Relaxed structures: TiMo3

Films of TiMo3 with (010) faces were cut to different thicknesses. Each has the bulk's composition, and bare surfaces. Indices refer to the conventional cell of the ordered crystal (Immm). On the cubic axes of the simpler crystal in which Ti and Mo aren't told apart, (010) is of the type {110}. The in-plane lattice was held at the bulk's, and all atoms relaxed.

The (010) surface of TiMo3 (Immm), 4.4 Å film, relaxed in r2SCAN:
8
Lattice="8.9575 0 0 0 3.1589 0 0 0 15.1971" pbc="T T F"
Ti 4.479 1.579 6.441
Mo 2.143 0 6.628
Mo 6.815 0 6.628
Mo 0 1.579 6.63
Mo 4.479 0 8.567
Mo 2.336 1.579 8.569
Mo 6.621 1.579 8.569
Ti 0 0 8.756

The (010) surface of TiMo3 (Immm), 4.4 Å film, relaxed in PBEsol:
8
Lattice="8.8689 0 0 0 3.1328 0 0 0 15.1971" pbc="T T F"
Ti 4.434 1.566 6.459
Mo 2.134 0 6.624
Mo 6.735 0 6.624
Mo 0 1.566 6.64
Mo 4.434 0 8.557
Mo 2.3 1.566 8.573
Mo 6.568 1.566 8.573
Ti 0 0 8.738

The (010) surface of TiMo3 (Immm), 6.6 Å film, relaxed in r2SCAN:
12
Lattice="8.9575 0 0 0 3.1589 0 0 0 17.3941" pbc="T T F"
Mo 0 1.579 6.473
Ti 4.479 1.579 6.544
Mo 2.108 0 6.572
Mo 6.85 0 6.572
Ti 0 0 8.697
Mo 4.479 0 8.697
Mo 2.231 1.579 8.697
Mo 6.726 1.579 8.697
Mo 2.108 0 10.822
Mo 6.85 0 10.822
Mo 0 1.579 10.921
Ti 4.479 1.579 10.851

The (010) surface of TiMo3 (Immm), 6.6 Å film, relaxed in PBEsol:
12
Lattice="8.8689 0 0 0 3.1328 0 0 0 17.3941" pbc="T T F"
Mo 0 1.566 6.489
Mo 2.099 0 6.581
Mo 6.77 0 6.581
Ti 4.434 1.566 6.552
Ti 0 0 8.697
Mo 4.434 0 8.697
Mo 2.209 1.566 8.697
Mo 6.66 1.566 8.697
Mo 2.099 0 10.813
Mo 6.77 0 10.813
Ti 4.434 1.566 10.842
Mo 0 1.566 10.905

The (010) surface of TiMo3 (Immm), 8.8 Å film, relaxed in r2SCAN:
16
Lattice="8.9575 0 0 0 3.1589 0 0 0 19.5912" pbc="T T F"
Mo 0 1.579 6.538
Ti 4.479 1.579 6.508
Mo 2.107 0 6.583
Mo 6.851 0 6.583
Mo 4.479 0 8.631
Mo 2.252 1.579 8.671
Mo 6.706 1.579 8.671
Ti 0 0 8.761
Ti 4.479 1.579 10.83
Mo 2.227 0 10.92
Mo 6.731 0 10.92
Mo 0 1.579 10.96
Mo 2.372 1.579 13.008
Mo 6.585 1.579 13.008
Ti 0 0 13.083
Mo 4.479 0 13.053

The (010) surface of TiMo3 (Immm), 8.8 Å film, relaxed in PBEsol:
16
Lattice="8.8689 0 0 0 3.1328 0 0 0 19.5912" pbc="T T F"
Ti 4.434 1.566 6.519
Mo 2.103 0 6.596
Mo 6.766 0 6.596
Mo 0 1.566 6.558
Mo 4.434 0 8.639
Mo 2.229 1.566 8.682
Mo 6.64 1.566 8.682
Ti 0 0 8.755
Ti 4.434 1.566 10.836
Mo 2.205 0 10.909
Mo 6.664 0 10.909
Mo 0 1.566 10.952
Mo 4.434 0 13.033
Mo 2.332 1.566 12.995
Mo 6.537 1.566 12.995
Ti 0 0 13.072
